Relaxed structures: LaSn3

A uniaxial stress strained LaSn3 along [001]. Positive strain is tensile. The atoms and the rest of the lattice relaxed, so that the only stress is the imposed one.

LaSn3 (Pm-3m), relaxed in LDA (CP2K):
{"group": "Pm-3m", "cell": {"a": 4.71}, "sites": [["La", "1a", 0, 0, 0], ["Sn", "3c", 0, 0.5, 0.5]]}

LaSn3 (Pm-3m), +0.75% uniaxial strain along [001], relaxed in PBEsol (our DFT code):
{"group": "P4/mmm", "cell": {"a": 4.72, "c": 4.767}, "sites": [["La", "1a", 0, 0, 0], ["Sn", "1c", 0.5, 0.5, 0], ["Sn", "2e", 0, 0.5, 0.5]]}

LaSn3 (Pm-3m), +0.75% uniaxial strain along [001], relaxed in r2SCAN (our DFT code):
{"group": "P4/mmm", "cell": {"a": 4.785, "c": 4.834}, "sites": [["La", "1a", 0, 0, 0], ["Sn", "1c", 0.5, 0.5, 0], ["Sn", "2e", 0, 0.5, 0.5]]}

LaSn3 (Pm-3m), +0.75% uniaxial strain along [001], relaxed in LDA (CP2K):
{"group": "P4/mmm", "cell": {"a": 4.698, "c": 4.745}, "sites": [["La", "1a", 0, 0, 0], ["Sn", "1c", 0.5, 0.5, 0], ["Sn", "2e", 0, 0.5, 0.5]]}

LaSn3 (Pm-3m), +1.5% uniaxial strain along [001], relaxed in PBEsol (our DFT code):
{"group": "P4/mmm", "cell": {"a": 4.709, "c": 4.803}, "sites": [["La", "1a", 0, 0, 0], ["Sn", "1c", 0.5, 0.5, 0], ["Sn", "2e", 0, 0.5, 0.5]]}

LaSn3 (Pm-3m), +1.5% uniaxial strain along [001], relaxed in r2SCAN (our DFT code):
{"group": "P4/mmm", "cell": {"a": 4.772, "c": 4.87}, "sites": [["La", "1a", 0, 0, 0], ["Sn", "1c", 0.5, 0.5, 0], ["Sn", "2e", 0, 0.5, 0.5]]}

LaSn3 (Pm-3m), +1.5% uniaxial strain along [001], relaxed in LDA (CP2K):
{"group": "P4/mmm", "cell": {"a": 4.686, "c": 4.781}, "sites": [["La", "1a", 0, 0, 0], ["Sn", "1c", 0.5, 0.5, 0], ["Sn", "2e", 0, 0.5, 0.5]]}

LaSn3 (Pm-3m), +2.25% uniaxial strain along [001], relaxed in PBEsol (our DFT code):
{"group": "P4/mmm", "cell": {"a": 4.697, "c": 4.838}, "sites": [["La", "1a", 0, 0, 0], ["Sn", "1c", 0.5, 0.5, 0], ["Sn", "2e", 0, 0.5, 0.5]]}

LaSn3 (Pm-3m), +2.25% uniaxial strain along [001], relaxed in PBE (VASP):
{"group": "P4/mmm", "cell": {"a": 4.777, "c": 4.922}, "sites": [["La", "1a", 0, 0, 0], ["Sn", "1c", 0.5, 0.5, 0], ["Sn", "2e", 0, 0.5, 0.5]]}

LaSn3 (Pm-3m), +2.25% uniaxial strain along [001], relaxed in r2SCAN (our DFT code):
{"group": "P4/mmm", "cell": {"a": 4.76, "c": 4.906}, "sites": [["La", "1a", 0, 0, 0], ["Sn", "1c", 0.5, 0.5, 0], ["Sn", "2e", 0, 0.5, 0.5]]}

LaSn3 (Pm-3m), +2.25% uniaxial strain along [001], relaxed in LDA (CP2K):
{"group": "P4/mmm", "cell": {"a": 4.674, "c": 4.816}, "sites": [["La", "1a", 0, 0, 0], ["Sn", "1c", 0.5, 0.5, 0], ["Sn", "2e", 0, 0.5, 0.5]]}

LaSn3 (Pm-3m), +2.25% uniaxial strain along [001], other dimensions held, relaxed in PBEsol (our DFT code):
{"group": "P4/mmm", "cell": {"a": 4.732, "c": 4.838}, "sites": [["La", "1a", 0, 0, 0], ["Sn", "1c", 0.5, 0.5, 0], ["Sn", "2e", 0, 0.5, 0.5]]}

LaSn3 (Pm-3m), +2.25% uniaxial strain along [001], other dimensions held, relaxed in r2SCAN (our DFT code):
{"group": "P4/mmm", "cell": {"a": 4.798, "c": 4.906}, "sites": [["La", "1a", 0, 0, 0], ["Sn", "1c", 0.5, 0.5, 0], ["Sn", "2e", 0, 0.5, 0.5]]}

LaSn3 (Pm-3m), +2.25% uniaxial strain along [001], other dimensions held, relaxed in LDA (CP2K):
{"group": "P4/mmm", "cell": {"a": 4.71, "c": 4.816}, "sites": [["La", "1a", 0, 0, 0], ["Sn", "1c", 0.5, 0.5, 0], ["Sn", "2e", 0, 0.5, 0.5]]}
